Relaxed structures: BaCuO2

A uniaxial stress strained BaCuO2 along [010]. Positive strain is tensile. The atoms and the rest of the lattice relaxed, so that the only stress is the imposed one.

BaCuO2 (Cmmm), relaxed in vdW-DF-cx (VASP):
{"group": "Cmmm", "cell": {"a": 5.648, "b": 11.577, "c": 3.67}, "sites": [["Ba", "4i", 0, 0.1361, 0], ["Cu", "4j", 0, 0.3759, 0.5], ["O", "4f", 0.25, 0.25, 0.5], ["O", "4h", 0.2325, 0.5, 0.5]]}

BaCuO2 (Cmmm), relaxed in BEEF-vdW (VASP):
{"group": "Cmmm", "cell": {"a": 5.778, "b": 11.828, "c": 3.747}, "sites": [["Ba", "4i", 0, 0.1374, 0], ["Cu", "4j", 0, 0.3771, 0.5], ["O", "4f", 0.25, 0.25, 0.5], ["O", "4h", 0.2329, 0.5, 0.5]]}

BaCuO2 (Cmmm), relaxed in r2SCAN+rVV10 (our DFT code):
{"group": "Cmmm", "cell": {"a": 5.645, "b": 11.536, "c": 3.697}, "sites": [["Ba", "4i", 0, 0.1363, 0], ["Cu", "4j", 0, 0.3757, 0.5], ["O", "4f", 0.25, 0.25, 0.5], ["O", "4h", 0.2304, 0.5, 0.5]]}

BaCuO2 (Cmmm), relaxed in HSE12s (our DFT code):
{"group": "Cmmm", "cell": {"a": 5.667, "b": 11.551, "c": 3.688}, "sites": [["Ba", "4i", 0, 0.1356, 0], ["Cu", "4j", 0, 0.3757, 0.5], ["O", "4f", 0.25, 0.25, 0.5], ["O", "4h", 0.2305, 0.5, 0.5]]}

BaCuO2 (Cmmm), relaxed in WC (SIESTA):
{"group": "Cmmm", "cell": {"a": 5.641, "b": 11.568, "c": 3.678}, "sites": [["Ba", "4i", 0, 0.1361, 0], ["Cu", "4j", 0, 0.3761, 0.5], ["O", "4f", 0.25, 0.25, 0.5], ["O", "4h", 0.2341, 0.5, 0.5]]}

BaCuO2 (Cmmm), -0.8% uniaxial strain along [010], relaxed in r2SCAN (our DFT code):
{"group": "Cmmm", "cell": {"a": 5.679, "b": 11.479, "c": 3.731}, "sites": [["Ba", "4i", 0, 0.137, 0], ["Cu", "4j", 0, 0.3758, 0.5], ["O", "4f", 0.25, 0.25, 0.5], ["O", "4h", 0.2303, 0.5, 0.5]]}

BaCuO2 (Cmmm), -0.8% uniaxial strain along [010], relaxed in PBEsol (our DFT code):
{"group": "Cmmm", "cell": {"a": 5.63, "b": 11.406, "c": 3.691}, "sites": [["Ba", "4i", 0, 0.1365, 0], ["Cu", "4j", 0, 0.3754, 0.5], ["O", "4f", 0.25, 0.25, 0.5], ["O", "4h", 0.2315, 0.5, 0.5]]}

BaCuO2 (Cmmm), -0.8% uniaxial strain along [010], relaxed in BEEF-vdW (VASP):
{"group": "Cmmm", "cell": {"a": 5.789, "b": 11.735, "c": 3.753}, "sites": [["Ba", "4i", 0, 0.1377, 0], ["Cu", "4j", 0, 0.3771, 0.5], ["O", "4f", 0.25, 0.25, 0.5], ["O", "4h", 0.2333, 0.5, 0.5]]}

BaCuO2 (Cmmm), -0.8% uniaxial strain along [010], relaxed in r2SCAN+rVV10 (our DFT code):
{"group": "Cmmm", "cell": {"a": 5.656, "b": 11.444, "c": 3.705}, "sites": [["Ba", "4i", 0, 0.1367, 0], ["Cu", "4j", 0, 0.3756, 0.5], ["O", "4f", 0.25, 0.25, 0.5], ["O", "4h", 0.2309, 0.5, 0.5]]}

BaCuO2 (Cmmm), -0.8% uniaxial strain along [010], relaxed in HSE06 (our DFT code):
{"group": "Cmmm", "cell": {"a": 5.689, "b": 11.493, "c": 3.713}, "sites": [["Ba", "4i", 0, 0.1363, 0], ["Cu", "4j", 0, 0.3756, 0.5], ["O", "4f", 0.25, 0.25, 0.5], ["O", "4h", 0.231, 0.5, 0.5]]}

BaCuO2 (Cmmm), -0.8% uniaxial strain along [010], relaxed in HSE12s (our DFT code):
{"group": "Cmmm", "cell": {"a": 5.676, "b": 11.459, "c": 3.695}, "sites": [["Ba", "4i", 0, 0.1359, 0], ["Cu", "4j", 0, 0.3756, 0.5], ["O", "4f", 0.25, 0.25, 0.5], ["O", "4h", 0.2309, 0.5, 0.5]]}

BaCuO2 (Cmmm), -0.8% uniaxial strain along [010], relaxed in WC (SIESTA):
{"group": "Cmmm", "cell": {"a": 5.654, "b": 11.475, "c": 3.685}, "sites": [["Ba", "4i", 0, 0.1365, 0], ["Cu", "4j", 0, 0.3761, 0.5], ["O", "4f", 0.25, 0.25, 0.5], ["O", "4h", 0.2345, 0.5, 0.5]]}

BaCuO2 (Cmmm), +0.8% uniaxial strain along [010], relaxed in r2SCAN (our DFT code):
{"group": "Cmmm", "cell": {"a": 5.659, "b": 11.664, "c": 3.715}, "sites": [["Ba", "4i", 0, 0.1363, 0], ["Cu", "4j", 0, 0.376, 0.5], ["O", "4f", 0.25, 0.25, 0.5], ["O", "4h", 0.2295, 0.5, 0.5]]}

BaCuO2 (Cmmm), +0.8% uniaxial strain along [010], relaxed in PBEsol (our DFT code):
{"group": "Cmmm", "cell": {"a": 5.605, "b": 11.59, "c": 3.677}, "sites": [["Ba", "4i", 0, 0.1359, 0], ["Cu", "4j", 0, 0.3756, 0.5], ["O", "4f", 0.25, 0.25, 0.5], ["O", "4h", 0.2307, 0.5, 0.5]]}

BaCuO2 (Cmmm), +0.8% uniaxial strain along [010], relaxed in BEEF-vdW (VASP):
{"group": "Cmmm", "cell": {"a": 5.767, "b": 11.924, "c": 3.741}, "sites": [["Ba", "4i", 0, 0.1372, 0], ["Cu", "4j", 0, 0.3773, 0.5], ["O", "4f", 0.25, 0.25, 0.5], ["O", "4h", 0.2325, 0.5, 0.5]]}

BaCuO2 (Cmmm), +0.8% uniaxial strain along [010], relaxed in r2SCAN+rVV10 (our DFT code):
{"group": "Cmmm", "cell": {"a": 5.635, "b": 11.628, "c": 3.689}, "sites": [["Ba", "4i", 0, 0.1359, 0], ["Cu", "4j", 0, 0.3758, 0.5], ["O", "4f", 0.25, 0.25, 0.5], ["O", "4h", 0.23, 0.5, 0.5]]}

BaCuO2 (Cmmm), +0.8% uniaxial strain along [010], relaxed in HSE06 (our DFT code):
{"group": "Cmmm", "cell": {"a": 5.669, "b": 11.678, "c": 3.7}, "sites": [["Ba", "4i", 0, 0.1356, 0], ["Cu", "4j", 0, 0.3758, 0.5], ["O", "4f", 0.25, 0.25, 0.5], ["O", "4h", 0.2302, 0.5, 0.5]]}

BaCuO2 (Cmmm), +0.8% uniaxial strain along [010], relaxed in HSE12s (our DFT code):
{"group": "Cmmm", "cell": {"a": 5.658, "b": 11.644, "c": 3.681}, "sites": [["Ba", "4i", 0, 0.1352, 0], ["Cu", "4j", 0, 0.3758, 0.5], ["O", "4f", 0.25, 0.25, 0.5], ["O", "4h", 0.2301, 0.5, 0.5]]}

BaCuO2 (Cmmm), +0.8% uniaxial strain along [010], relaxed in WC (SIESTA):
{"group": "Cmmm", "cell": {"a": 5.628, "b": 11.66, "c": 3.671}, "sites": [["Ba", "4i", 0, 0.1358, 0], ["Cu", "4j", 0, 0.3762, 0.5], ["O", "4f", 0.25, 0.25, 0.5], ["O", "4h", 0.2337, 0.5, 0.5]]}

BaCuO2 (Cmmm), +1.6% uniaxial strain along [010], relaxed in r2SCAN (our DFT code):
{"group": "Cmmm", "cell": {"a": 5.649, "b": 11.756, "c": 3.708}, "sites": [["Ba", "4i", 0, 0.136, 0], ["Cu", "4j", 0, 0.3762, 0.5], ["O", "4f", 0.25, 0.25, 0.5], ["O", "4h", 0.2291, 0.5, 0.5]]}

BaCuO2 (Cmmm), +1.6% uniaxial strain along [010], relaxed in PBEsol (our DFT code):
{"group": "Cmmm", "cell": {"a": 5.593, "b": 11.682, "c": 3.67}, "sites": [["Ba", "4i", 0, 0.1356, 0], ["Cu", "4j", 0, 0.3757, 0.5], ["O", "4f", 0.25, 0.25, 0.5], ["O", "4h", 0.2303, 0.5, 0.5]]}

BaCuO2 (Cmmm), +1.6% uniaxial strain along [010], relaxed in vdW-DF-cx (VASP):
{"group": "Cmmm", "cell": {"a": 5.624, "b": 11.763, "c": 3.657}, "sites": [["Ba", "4i", 0, 0.1356, 0], ["Cu", "4j", 0, 0.376, 0.5], ["O", "4f", 0.25, 0.25, 0.5], ["O", "4h", 0.2317, 0.5, 0.5]]}

BaCuO2 (Cmmm), +1.6% uniaxial strain along [010], relaxed in BEEF-vdW (VASP):
{"group": "Cmmm", "cell": {"a": 5.757, "b": 12.019, "c": 3.736}, "sites": [["Ba", "4i", 0, 0.137, 0], ["Cu", "4j", 0, 0.3774, 0.5], ["O", "4f", 0.25, 0.25, 0.5], ["O", "4h", 0.2322, 0.5, 0.5]]}

BaCuO2 (Cmmm), +1.6% uniaxial strain along [010], relaxed in r2SCAN+rVV10 (our DFT code):
{"group": "Cmmm", "cell": {"a": 5.626, "b": 11.721, "c": 3.681}, "sites": [["Ba", "4i", 0, 0.1356, 0], ["Cu", "4j", 0, 0.376, 0.5], ["O", "4f", 0.25, 0.25, 0.5], ["O", "4h", 0.2296, 0.5, 0.5]]}

BaCuO2 (Cmmm), +1.6% uniaxial strain along [010], relaxed in HSE06 (our DFT code):
{"group": "Cmmm", "cell": {"a": 5.66, "b": 11.771, "c": 3.693}, "sites": [["Ba", "4i", 0, 0.1353, 0], ["Cu", "4j", 0, 0.3759, 0.5], ["O", "4f", 0.25, 0.25, 0.5], ["O", "4h", 0.2299, 0.5, 0.5]]}

BaCuO2 (Cmmm), +1.6% uniaxial strain along [010], relaxed in HSE12s (our DFT code):
{"group": "Cmmm", "cell": {"a": 5.649, "b": 11.736, "c": 3.675}, "sites": [["Ba", "4i", 0, 0.1349, 0], ["Cu", "4j", 0, 0.376, 0.5], ["O", "4f", 0.25, 0.25, 0.5], ["O", "4h", 0.2297, 0.5, 0.5]]}

BaCuO2 (Cmmm), +1.6% uniaxial strain along [010], relaxed in WC (SIESTA):
{"group": "Cmmm", "cell": {"a": 5.616, "b": 11.753, "c": 3.665}, "sites": [["Ba", "4i", 0, 0.1356, 0], ["Cu", "4j", 0, 0.3764, 0.5], ["O", "4f", 0.25, 0.25, 0.5], ["O", "4h", 0.2333, 0.5, 0.5]]}

BaCuO2 (Cmmm), +1.6% uniaxial strain along [010], other dimensions held, relaxed in r2SCAN (our DFT code):
{"group": "Cmmm", "cell": {"a": 5.669, "b": 11.756, "c": 3.723}, "sites": [["Ba", "4i", 0, 0.1363, 0], ["Cu", "4j", 0, 0.3762, 0.5], ["O", "4f", 0.25, 0.25, 0.5], ["O", "4h", 0.2289, 0.5, 0.5]]}

BaCuO2 (Cmmm), +1.6% uniaxial strain along [010], other dimensions held, relaxed in PBEsol (our DFT code):
{"group": "Cmmm", "cell": {"a": 5.617, "b": 11.682, "c": 3.683}, "sites": [["Ba", "4i", 0, 0.1359, 0], ["Cu", "4j", 0, 0.3758, 0.5], ["O", "4f", 0.25, 0.25, 0.5], ["O", "4h", 0.23, 0.5, 0.5]]}

BaCuO2 (Cmmm), +1.6% uniaxial strain along [010], other dimensions held, relaxed in BEEF-vdW (VASP):
{"group": "Cmmm", "cell": {"a": 5.778, "b": 12.019, "c": 3.747}, "sites": [["Ba", "4i", 0, 0.1372, 0], ["Cu", "4j", 0, 0.3775, 0.5], ["O", "4f", 0.25, 0.25, 0.5], ["O", "4h", 0.2319, 0.5, 0.5]]}

BaCuO2 (Cmmm), +1.6% uniaxial strain along [010], other dimensions held, relaxed in r2SCAN+rVV10 (our DFT code):
{"group": "Cmmm", "cell": {"a": 5.645, "b": 11.721, "c": 3.697}, "sites": [["Ba", "4i", 0, 0.1359, 0], ["Cu", "4j", 0, 0.3761, 0.5], ["O", "4f", 0.25, 0.25, 0.5], ["O", "4h", 0.2294, 0.5, 0.5]]}

BaCuO2 (Cmmm), +1.6% uniaxial strain along [010], other dimensions held, relaxed in HSE06 (our DFT code):
{"group": "Cmmm", "cell": {"a": 5.679, "b": 11.771, "c": 3.706}, "sites": [["Ba", "4i", 0, 0.1356, 0], ["Cu", "4j", 0, 0.376, 0.5], ["O", "4f", 0.25, 0.25, 0.5], ["O", "4h", 0.2296, 0.5, 0.5]]}

BaCuO2 (Cmmm), +1.6% uniaxial strain along [010], other dimensions held, relaxed in HSE12s (our DFT code):
{"group": "Cmmm", "cell": {"a": 5.667, "b": 11.736, "c": 3.688}, "sites": [["Ba", "4i", 0, 0.1352, 0], ["Cu", "4j", 0, 0.3761, 0.5], ["O", "4f", 0.25, 0.25, 0.5], ["O", "4h", 0.2295, 0.5, 0.5]]}

BaCuO2 (Cmmm), +1.6% uniaxial strain along [010], other dimensions held, relaxed in WC (SIESTA):
{"group": "Cmmm", "cell": {"a": 5.642, "b": 11.753, "c": 3.678}, "sites": [["Ba", "4i", 0, 0.1359, 0], ["Cu", "4j", 0, 0.3765, 0.5], ["O", "4f", 0.25, 0.25, 0.5], ["O", "4h", 0.233, 0.5, 0.5]]}
